Relaxed structures from a DFT study of Mg on Ga's site in GaAs (F-43m)

They can include metastable forms, forms that only their symmetry keeps from distorting, and reference structures, such as a clean host or a free molecule. Many lattices were held, and may come from another functional.

A supercell with the defect (32 As, 31 Ga and 1 Mg atoms, charge -1), relaxed in r2SCAN:
64
Lattice="0 11.3437 0 -11.3437 0 0 0 0 11.3437" pbc="T T T"
Ga -5.672 0 0.001
Ga -8.502 2.841 0.031
Ga -5.672 5.671 0.001
Ga -0.001 5.671 0.001
Ga -2.843 8.501 0.031
Mg 0 11.342 0.001
As -4.244 1.417 1.415
As -1.415 4.245 1.415
As -7.076 4.267 1.419
As -9.927 7.1 1.416
As -4.267 7.077 1.419
As -7.098 9.928 1.416
As -9.883 1.461 1.46
As -1.461 9.883 1.461
Ga -8.502 0.03 2.843
Ga -11.314 2.841 2.842
Ga -5.668 2.831 2.832
Ga -8.513 5.676 2.832
Ga -2.832 5.667 2.832
Ga -5.677 8.512 2.832
Ga -0.031 8.501 2.843
Ga -2.843 11.313 2.843
As -1.415 1.417 4.244
As -9.927 9.928 4.244
As -7.076 1.42 4.267
As -9.924 4.267 4.266
As -4.252 4.253 4.252
As -7.091 7.092 4.252
As -1.419 7.077 4.266
As -4.266 9.925 4.266
Ga -5.672 -0.001 5.672
Ga -0.001 0 5.672
Ga -8.513 2.831 5.677
Ga -2.832 2.831 5.668
Ga -5.672 5.671 5.672
Ga -0.001 5.671 5.672
Ga -8.513 8.512 5.668
Ga -2.832 8.512 5.677
As -9.927 1.417 7.098
As -4.266 1.42 7.076
As -7.091 4.253 7.091
As -1.419 4.267 7.076
As -9.924 7.077 7.076
As -4.252 7.092 7.091
As -7.076 9.925 7.076
As -1.415 9.928 7.098
Ga -2.842 0.03 8.502
Ga -5.677 2.831 8.513
Ga -0.031 2.841 8.502
Ga -8.513 5.667 8.513
Ga -2.832 5.676 8.513
Ga -11.314 8.501 8.502
Ga -5.668 8.512 8.513
Ga -8.502 11.313 8.502
As -7.098 1.417 9.927
As -1.46 1.461 9.883
As -9.927 4.245 9.927
As -4.266 4.267 9.924
As -7.076 7.077 9.924
As -1.416 7.099 9.927
As -9.882 9.883 9.882
As -4.244 9.928 9.927
Ga -2.842 2.841 11.314
Ga -8.502 8.501 11.314

A supercell with the defect (108 As, 107 Ga and 1 Mg atoms, charge -1), relaxed in r2SCAN:
216
Lattice="0 17.0155 0 -17.0155 0 0 0 0 17.0155" pbc="T T T"
Ga -11.354 0 0
Ga -5.661 0.001 0
Ga -14.172 2.844 0.034
Ga -8.508 2.835 0
Ga -11.333 5.683 0.002
Ga 0 5.662 0
Ga -14.18 8.508 0
Ga -8.507 8.508 0
Ga -2.835 8.508 0
Ga -5.682 11.333 0.002
Ga 0.001 11.354 -0.001
Ga -8.507 14.181 0
Ga -2.843 14.172 0.032
As -9.928 1.417 1.418
As -4.242 1.417 1.416
As -1.416 4.242 1.416
As -12.741 4.274 1.419
As -7.089 4.254 1.419
As -15.598 7.088 1.418
As -9.919 7.096 1.421
As -4.254 7.089 1.419
As -12.762 9.926 1.419
As -7.096 9.92 1.421
As -1.417 9.928 1.417
As -4.273 12.742 1.418
As -15.599 12.773 1.416
As -9.926 12.762 1.419
As -12.774 15.599 1.416
As -7.088 15.598 1.417
As -15.552 1.464 1.467
As -1.463 15.552 1.463
Ga -14.17 0.033 2.845
Ga -8.507 0 2.835
Ga -16.982 2.846 2.845
Ga -11.342 2.839 2.838
Ga -5.664 2.829 2.828
Ga -14.177 5.673 2.839
Ga -8.506 5.671 2.836
Ga -2.828 5.664 2.828
Ga -11.344 8.51 2.836
Ga -5.67 8.506 2.836
Ga 0 8.508 2.835
Ga -8.509 11.345 2.836
Ga -2.837 11.344 2.838
Ga -14.187 11.352 2.828
Ga -11.352 14.187 2.828
Ga -5.671 14.178 2.838
Ga -0.032 14.172 2.843
Ga -2.843 16.984 2.843
As -1.416 1.417 4.242
As -15.599 15.599 4.242
As -12.741 1.419 4.276
As -7.089 1.419 4.254
As -15.596 4.275 4.276
As -9.923 4.256 4.256
As -4.251 4.251 4.251
As -12.759 7.092 4.256
As -7.089 7.089 4.255
As -1.419 7.089 4.254
As -15.597 9.926 4.254
As -9.926 9.927 4.255
As -4.255 9.924 4.255
As -1.418 12.742 4.273
As -12.764 12.764 4.251
As -7.092 12.76 4.256
As -9.926 15.597 4.254
As -4.273 15.597 4.274
Ga -11.332 0.002 5.683
Ga -5.682 -0.002 5.682
Ga 0.001 0.001 5.661
Ga -14.177 2.838 5.674
Ga -8.506 2.837 5.671
Ga -2.828 2.829 5.663
Ga -11.343 5.672 5.672
Ga -5.668 5.669 5.669
Ga 0.002 5.683 5.683
Ga -14.179 8.51 5.671
Ga -8.507 8.508 5.671
Ga -2.836 8.506 5.67
Ga -11.347 11.347 5.668
Ga -5.672 11.344 5.672
Ga -0.002 11.333 5.682
Ga -14.187 14.187 5.663
Ga -8.509 14.179 5.67
Ga -2.837 14.178 5.672
As -15.598 1.417 7.089
As -9.92 1.421 7.097
As -4.254 1.419 7.089
As -12.76 4.256 7.093
As -7.089 4.255 7.089
As -1.419 4.254 7.089
As -15.595 7.096 7.097
As -9.925 7.09 7.091
As -4.255 7.089 7.089
As -12.761 9.927 7.089
As -7.09 9.925 7.09
As -1.421 9.92 7.096
As -15.597 12.762 7.089
As -9.926 12.761 7.089
As -4.255 12.76 7.092
As -12.762 15.597 7.089
As -7.096 15.595 7.096
As -1.417 15.598 7.088
Ga -14.18 0 8.508
Ga -8.507 0 8.507
Ga -2.835 0 8.507
Ga -11.345 2.836 8.51
Ga -5.671 2.837 8.506
Ga 0 2.835 8.508
Ga -14.179 5.671 8.51
Ga -8.508 5.671 8.508
Ga -2.836 5.671 8.506
Ga -11.344 8.508 8.508
Ga -5.671 8.508 8.507
Ga 0 8.508 8.507
Ga -14.179 11.345 8.505
Ga -8.507 11.344 8.507
Ga -2.836 11.345 8.509
Ga -11.344 14.179 8.506
Ga -5.67 14.179 8.509
Ga 0 14.181 8.507
As -12.763 1.418 9.927
As -7.097 1.421 9.92
As -1.418 1.417 9.928
As -15.597 4.253 9.927
As -9.927 4.255 9.927
As -4.256 4.256 9.923
As -12.761 7.088 9.927
As -7.091 7.09 9.925
As -1.421 7.096 9.919
As -15.595 9.919 9.92
As -9.925 9.925 9.925
As -4.255 9.927 9.926
As -12.759 12.759 9.923
As -7.089 12.761 9.926
As -1.419 12.762 9.926
As -15.598 15.597 9.928
As -9.919 15.595 9.919
As -4.254 15.597 9.926
Ga -5.683 0.002 11.332
Ga -8.51 2.836 11.345
Ga -2.839 2.839 11.343
Ga -11.347 5.668 11.347
Ga -5.672 5.672 11.343
Ga -0.002 5.683 11.333
Ga -14.179 8.505 11.345
Ga -8.508 8.508 11.344
Ga -2.836 8.51 11.344
Ga -11.343 11.343 11.343
Ga -5.668 11.347 11.347
Ga 0.002 11.333 11.332
Ga -14.177 14.177 11.343
Ga -8.506 14.179 11.344
Ga -11.333 17.013 11.333
Ga 0 0 11.354
Ga -14.188 2.828 11.353
Ga -2.828 14.187 11.351
As -4.276 1.419 12.741
As -1.419 4.274 12.741
As -15.596 12.74 12.741
As -12.741 15.596 12.741
As -15.601 1.415 12.775
As -9.927 1.418 12.763
As -12.765 4.25 12.765
As -7.093 4.256 12.76
As -15.597 7.088 12.763
As -9.927 7.088 12.761
As -4.256 7.092 12.759
As -12.76 9.922 12.76
As -7.089 9.926 12.761
As -1.419 9.926 12.762
As -9.923 12.759 12.759
As -4.251 12.764 12.764
As -7.089 15.597 12.762
As -1.416 15.599 12.773
Ga -8.508 0 14.18
Ga -2.845 0.033 14.17
Ga -11.353 2.828 14.188
Ga -5.674 2.838 14.177
Ga -0.034 2.844 14.172
Ga -14.188 5.663 14.188
Ga -8.51 5.671 14.179
Ga -2.839 5.673 14.177
Ga -11.345 8.505 14.179
Ga -5.671 8.51 14.179
Ga 0 8.508 14.18
Ga -14.177 11.342 14.177
Ga -8.506 11.345 14.179
Ga -2.828 11.352 14.187
Ga -16.982 14.17 14.17
Ga -11.343 14.177 14.177
Ga -5.663 14.188 14.187
Ga -14.172 16.982 14.172
As -12.775 1.415 15.601
As -7.089 1.417 15.598
As -1.467 1.464 15.552
As -15.601 4.241 15.601
As -9.927 4.253 15.597
As -4.276 4.275 15.596
As -12.763 7.088 15.597
As -7.097 7.096 15.595
As -1.418 7.088 15.598
As -15.598 9.927 15.598
As -9.92 9.919 15.595
As -4.254 9.926 15.597
As -12.741 12.74 15.596
As -7.089 12.762 15.597
As -1.416 12.773 15.599
As -15.552 15.549 15.552
As -9.928 15.597 15.598
As -4.242 15.6 15.599
Mg -17.013 0.002 17.013
Ga -2.845 2.846 16.983
Ga -5.683 5.683 17.014
Ga -11.332 11.333 17.014
Ga -14.17 14.17 16.982

A supercell with the defect (32 As, 31 Ga and 1 Mg atoms, charge -1), relaxed in HSE06 with r2SCAN's correction to the forces for the k-mesh:
64
Lattice="0 11.3332 0 -11.3332 0 0 0 0 11.3332" pbc="T T T"
Ga -5.667 0 0
Ga -8.494 2.84 0.029
Ga -5.667 5.666 0
Ga 0 5.666 0
Ga -2.841 8.492 0.029
Mg -0.002 11.33 0.002
As -4.241 1.415 1.414
As -1.415 4.241 1.415
As -7.07 4.263 1.418
As -9.918 7.093 1.414
As -4.263 7.07 1.418
As -7.092 9.919 1.415
As -9.871 1.462 1.46
As -1.463 9.87 1.463
Ga -8.494 0.029 2.84
Ga -11.304 2.839 2.839
Ga -5.663 2.829 2.829
Ga -8.505 5.67 2.829
Ga -2.829 5.662 2.829
Ga -5.671 8.504 2.829
Ga -0.029 8.492 2.841
Ga -2.841 11.304 2.841
As -1.414 1.415 4.241
As -4.248 4.249 4.248
As -7.085 7.085 4.248
As -9.918 9.919 4.241
As -7.07 1.419 4.262
As -9.915 4.263 4.262
As -1.418 7.07 4.263
As -4.263 9.915 4.263
Ga -5.667 0 5.667
Ga 0 0 5.667
Ga -8.504 2.829 5.67
Ga -2.829 2.829 5.663
Ga -5.667 5.666 5.667
Ga 0 5.666 5.667
Ga -8.505 8.504 5.663
Ga -2.829 8.504 5.671
As -9.918 1.416 7.091
As -4.262 1.418 7.07
As -7.084 4.249 7.084
As -1.418 4.263 7.07
As -9.915 7.071 7.07
As -4.248 7.085 7.085
As -7.07 9.915 7.07
As -1.415 9.919 7.092
Ga -2.839 0.029 8.494
Ga -5.67 2.829 8.504
Ga -0.029 2.84 8.494
Ga -8.504 5.663 8.504
Ga -2.829 5.67 8.505
Ga -11.304 8.493 8.494
Ga -5.663 8.504 8.505
Ga -8.493 11.305 8.493
As -7.091 1.416 9.918
As -1.46 1.462 9.872
As -9.918 4.242 9.918
As -4.262 4.263 9.915
As -7.07 7.071 9.915
As -1.414 7.093 9.918
As -9.871 9.873 9.871
As -4.241 9.919 9.918
Ga -2.839 2.839 11.304
Ga -8.494 8.493 11.304

A supercell with the defect (32 As, 31 Ga and 1 Mg atoms, charge -1), relaxed in PBEsol with r2SCAN's correction to the forces for the k-mesh:
64
Lattice="0 11.3667 0 -11.3667 0 0 0 0 11.3667" pbc="T T T"
Ga -5.683 0 0
Ga -8.519 2.848 0.031
Ga -5.684 5.683 0.001
Ga 0 5.684 0
Ga -2.849 8.518 0.03
Mg -0.001 11.364 0.001
As -4.252 1.42 1.418
As -7.091 4.276 1.422
As -1.418 4.253 1.418
As -9.947 7.115 1.418
As -4.275 7.092 1.422
As -7.113 9.949 1.418
As -9.905 1.462 1.462
As -1.463 9.904 1.463
Ga -8.518 0.03 2.849
Ga -11.337 2.849 2.848
Ga -5.679 2.837 2.837
Ga -8.53 5.687 2.837
Ga -2.837 5.679 2.837
Ga -5.688 8.529 2.837
Ga -0.03 8.518 2.849
Ga -2.849 11.337 2.849
As -7.09 1.423 4.276
As -1.418 1.42 4.252
As -9.943 4.276 4.275
As -4.26 4.262 4.26
As -7.105 7.106 4.26
As -1.422 7.092 4.275
As -9.947 9.949 4.252
As -4.275 9.944 4.275
Ga -5.683 -0.001 5.683
Ga 0 0 5.683
Ga -8.53 2.836 5.689
Ga -2.837 2.837 5.679
Ga -5.684 5.683 5.684
Ga -0.001 5.683 5.683
Ga -8.53 8.529 5.679
Ga -2.837 8.529 5.688
As -9.948 1.419 7.114
As -4.276 1.423 7.09
As -7.106 4.261 7.106
As -1.422 4.276 7.091
As -9.944 7.091 7.09
As -4.26 7.107 7.105
As -7.091 9.944 7.091
As -1.418 9.949 7.113
Ga -2.849 0.03 8.518
Ga -5.689 2.836 8.53
Ga -0.031 2.848 8.519
Ga -8.531 5.678 8.531
Ga -2.837 5.687 8.53
Ga -11.337 8.518 8.518
Ga -5.679 8.529 8.53
Ga -8.519 11.336 8.519
As -7.114 1.419 9.948
As -1.462 1.462 9.905
As -9.948 4.252 9.948
As -4.276 4.276 9.943
As -7.09 7.091 9.944
As -1.418 7.115 9.947
As -9.904 9.904 9.904
As -4.252 9.949 9.947
Ga -2.849 2.849 11.337
Ga -8.518 8.518 11.337
